Relaxed structures: SrCuW2O8

In SrCuW2O8, one Sr atom in 4 was replaced by Ba or La. All runs used one cell of 48 atoms, in which the atoms and the lattice relaxed.

SrCuW2O8 (P-1), spin-polarized, relaxed in r2SCAN:
{"group": "P-1", "cell": {"a": 4.851, "b": 5.907, "c": 6.54, "alpha": 108.79, "beta": 90.32, "gamma": 111.75}, "sites": [["Cu", "1f", 0.5, 0, 0.5], ["O", "2i", 0.1606, 0.7008, 0.486], ["O", "2i", 0.2096, 0.6671, 0.9142], ["O", "2i", 0.2954, 0.208, 0.713], ["O", "2i", 0.3567, 0.3036, 0.3364], ["Sr", "1a", 0, 0, 0], ["W", "2i", 0.2491, 0.4742, 0.6589]]}

SrCuW2O8 (P-1), spin-polarized, relaxed in PBEsol:
{"group": "P-1", "cell": {"a": 4.839, "b": 5.91, "c": 6.517, "alpha": 70.68, "beta": 89.88, "gamma": 68.27}, "sites": [["Cu", "1f", 0.5, 0, 0.5], ["O", "2i", 0.1623, 0.2992, 0.4883], ["O", "2i", 0.2062, 0.3327, 0.9161], ["O", "2i", 0.2935, 0.7948, 0.7108], ["O", "2i", 0.3553, 0.6953, 0.3344], ["Sr", "1a", 0, 0, 0], ["W", "2i", 0.2479, 0.5267, 0.6577]]}

SrCuW2O8 (P-1), spin-polarized, relaxed in HSE06:
{"group": "P-1", "cell": {"a": 4.861, "b": 5.912, "c": 6.603, "alpha": 109.0, "beta": 90.24, "gamma": 111.79}, "sites": [["Cu", "1f", 0.5, 0, 0.5], ["O", "2i", 0.16, 0.7005, 0.486], ["O", "2i", 0.2072, 0.6671, 0.907], ["O", "2i", 0.2942, 0.212, 0.7117], ["O", "2i", 0.358, 0.3029, 0.3378], ["Sr", "1a", 0, 0, 0], ["W", "2i", 0.2484, 0.4746, 0.6558]]}

Ba substituting for Sr in SrCuW2O8 (P-1), 1 in 4, spin-polarized, relaxed in r2SCAN:
{"group": "P-1", "cell": {"a": 8.156, "b": 9.314, "c": 10.047, "alpha": 67.21, "beta": 89.06, "gamma": 72.18}, "sites": [["Ba", "1a", 0, 0, 0], ["Cu", "1d", 0.5, 0, 0], ["Cu", "1g", 0, 0.5, 0.5], ["Cu", "2i", 0.2507, 0.7509, 0.7512], ["O", "2i", 0.0018, 0.4994, 0.2941], ["O", "2i", 0.0509, 0.2701, 0.5687], ["O", "2i", 0.0598, 0.0936, 0.3979], ["O", "2i", 0.1031, 0.3395, 0.0041], ["O", "2i", 0.1653, 0.8994, 0.2553], ["O", "2i", 0.1926, 0.9828, 0.684], ["O", "2i", 0.1981, 0.1576, 0.8489], ["O", "2i", 0.247, 0.7443, 0.9551], ["O", "2i", 0.2561, 0.7487, 0.5507], ["O", "2i", 0.306, 0.519, 0.819], ["O", "2i", 0.3103, 0.3452, 0.6446], ["O", "2i", 0.3468, 0.5888, 0.2561], ["O", "2i", 0.3973, 0.1567, 0.4931], ["O", "2i", 0.4407, 0.4041, 0.102], ["O", "2i", 0.4515, 0.2306, 0.9291], ["O", "2i", 0.4951, 0.0013, 0.208], ["Sr", "1h", 0.5, 0.5, 0.5], ["Sr", "2i", 0.2496, 0.2494, 0.2494], ["W", "2i", 0.0712, 0.8832, 0.4156], ["W", "2i", 0.1856, 0.365, 0.8371], ["W", "2i", 0.318, 0.1361, 0.6603], ["W", "2i", 0.4311, 0.6111, 0.0904]]}

Ba substituting for Sr in SrCuW2O8 (P-1), 1 in 4, spin-polarized, relaxed in PBEsol:
{"group": "P-1", "cell": {"a": 8.167, "b": 9.296, "c": 9.948, "alpha": 67.32, "beta": 88.43, "gamma": 72.14}, "sites": [["Ba", "1a", 0, 0, 0], ["Cu", "1d", 0.5, 0, 0], ["Cu", "1g", 0, 0.5, 0.5], ["Cu", "2i", 0.2504, 0.751, 0.7511], ["O", "2i", 0.0009, 0.4982, 0.2953], ["O", "2i", 0.0537, 0.2697, 0.5685], ["O", "2i", 0.0621, 0.0929, 0.3979], ["O", "2i", 0.1021, 0.3415, 0.006], ["O", "2i", 0.1654, 0.8981, 0.2527], ["O", "2i", 0.1902, 0.9829, 0.6843], ["O", "2i", 0.195, 0.1586, 0.8488], ["O", "2i", 0.2482, 0.7462, 0.9546], ["O", "2i", 0.2547, 0.7479, 0.5509], ["O", "2i", 0.3079, 0.5193, 0.8186], ["O", "2i", 0.3129, 0.3443, 0.645], ["O", "2i", 0.347, 0.5896, 0.2584], ["O", "2i", 0.3982, 0.1552, 0.4913], ["O", "2i", 0.4384, 0.405, 0.1015], ["O", "2i", 0.4484, 0.231, 0.9293], ["O", "2i", 0.4966, 0.0022, 0.2067], ["Sr", "1h", 0.5, 0.5, 0.5], ["Sr", "2i", 0.2497, 0.2495, 0.2493], ["W", "2i", 0.0701, 0.8828, 0.4156], ["W", "2i", 0.1859, 0.366, 0.8367], ["W", "2i", 0.3173, 0.1355, 0.6608], ["W", "2i", 0.432, 0.612, 0.0899]]}

Ba substituting for Sr in SrCuW2O8 (P-1), 1 in 4, spin-polarized, relaxed in HSE06:
{"group": "P-1", "cell": {"a": 8.232, "b": 9.329, "c": 10.047, "alpha": 67.07, "beta": 89.07, "gamma": 72.4}, "sites": [["Ba", "1a", 0, 0, 0], ["Cu", "1d", 0.5, 0, 0], ["Cu", "1g", 0, 0.5, 0.5], ["Cu", "2i", 0.2505, 0.7508, 0.7513], ["O", "2i", 0.002, 0.4977, 0.7085], ["O", "2i", 0.0518, 0.2698, 0.5683], ["O", "2i", 0.0585, 0.0933, 0.3975], ["O", "2i", 0.1083, 0.3382, 0.004], ["O", "2i", 0.1584, 0.9009, 0.2554], ["O", "2i", 0.1926, 0.9832, 0.6838], ["O", "2i", 0.1993, 0.1573, 0.8496], ["O", "2i", 0.2509, 0.7429, 0.9576], ["O", "2i", 0.2514, 0.751, 0.5485], ["O", "2i", 0.3061, 0.5185, 0.8192], ["O", "2i", 0.3089, 0.3452, 0.6444], ["O", "2i", 0.3534, 0.5888, 0.2555], ["O", "2i", 0.3918, 0.1584, 0.4934], ["O", "2i", 0.4422, 0.4045, 0.1026], ["O", "2i", 0.4501, 0.2309, 0.9302], ["O", "2i", 0.499, 0.9985, 0.2108], ["Sr", "1h", 0.5, 0.5, 0.5], ["Sr", "2i", 0.2511, 0.2472, 0.2492], ["W", "2i", 0.068, 0.8836, 0.4161], ["W", "2i", 0.1878, 0.3644, 0.837], ["W", "2i", 0.3153, 0.1369, 0.6605], ["W", "2i", 0.4341, 0.611, 0.0898]]}

La substituting for Sr in SrCuW2O8 (P-1), 1 in 4, spin-polarized, relaxed in r2SCAN:
{"group": "P-1", "cell": {"a": 8.134, "b": 9.279, "c": 9.869, "alpha": 67.48, "beta": 85.05, "gamma": 71.41}, "sites": [["Cu", "1d", 0.5, 0, 0], ["Cu", "1g", 0, 0.5, 0.5], ["Cu", "2i", 0.2511, 0.7503, 0.75], ["La", "1a", 0, 0, 0], ["O", "2i", 0.0089, 0.4951, 0.2829], ["O", "2i", 0.053, 0.2693, 0.5701], ["O", "2i", 0.0625, 0.0918, 0.4016], ["O", "2i", 0.0881, 0.337, 0.0159], ["O", "2i", 0.1463, 0.922, 0.2294], ["O", "2i", 0.1785, 0.1589, 0.8533], ["O", "2i", 0.1963, 0.98, 0.6833], ["O", "2i", 0.2468, 0.7598, 0.9719], ["O", "2i", 0.2543, 0.7478, 0.5281], ["O", "2i", 0.2993, 0.5206, 0.8207], ["O", "2i", 0.3075, 0.3424, 0.6518], ["O", "2i", 0.3522, 0.5946, 0.2646], ["O", "2i", 0.4031, 0.1623, 0.4859], ["O", "2i", 0.4366, 0.2314, 0.9361], ["O", "2i", 0.4389, 0.41, 0.1035], ["O", "2i", 0.4998, 0.9976, 0.2133], ["Sr", "1h", 0.5, 0.5, 0.5], ["Sr", "2i", 0.2544, 0.2438, 0.2474], ["W", "2i", 0.0683, 0.8828, 0.4107], ["W", "2i", 0.1739, 0.3713, 0.8408], ["W", "2i", 0.3179, 0.1341, 0.66], ["W", "2i", 0.4345, 0.6187, 0.0903]]}

La substituting for Sr in SrCuW2O8 (P-1), 1 in 4, spin-polarized, relaxed in PBEsol:
{"group": "P-1", "cell": {"a": 8.12, "b": 9.273, "c": 9.788, "alpha": 67.55, "beta": 84.88, "gamma": 71.26}, "sites": [["Cu", "1d", 0.5, 0, 0], ["Cu", "1g", 0, 0.5, 0.5], ["Cu", "2i", 0.2509, 0.75, 0.7501], ["La", "1a", 0, 0, 0], ["O", "2i", 0.0072, 0.4954, 0.2861], ["O", "2i", 0.0557, 0.269, 0.5695], ["O", "2i", 0.065, 0.0906, 0.4011], ["O", "2i", 0.0884, 0.3386, 0.0167], ["O", "2i", 0.1474, 0.918, 0.2285], ["O", "2i", 0.178, 0.1585, 0.8537], ["O", "2i", 0.1945, 0.9797, 0.6833], ["O", "2i", 0.2452, 0.7608, 0.9694], ["O", "2i", 0.2536, 0.7462, 0.5316], ["O", "2i", 0.3017, 0.5202, 0.8203], ["O", "2i", 0.3116, 0.3401, 0.6521], ["O", "2i", 0.3503, 0.5943, 0.2658], ["O", "2i", 0.4046, 0.1598, 0.4846], ["O", "2i", 0.4368, 0.2314, 0.9352], ["O", "2i", 0.4368, 0.4104, 0.1029], ["O", "2i", 0.4984, 0.0009, 0.2117], ["Sr", "1h", 0.5, 0.5, 0.5], ["Sr", "2i", 0.2531, 0.2462, 0.2478], ["W", "2i", 0.0676, 0.8822, 0.4111], ["W", "2i", 0.1761, 0.3707, 0.8401], ["W", "2i", 0.3186, 0.1324, 0.6605], ["W", "2i", 0.4339, 0.6192, 0.0896]]}
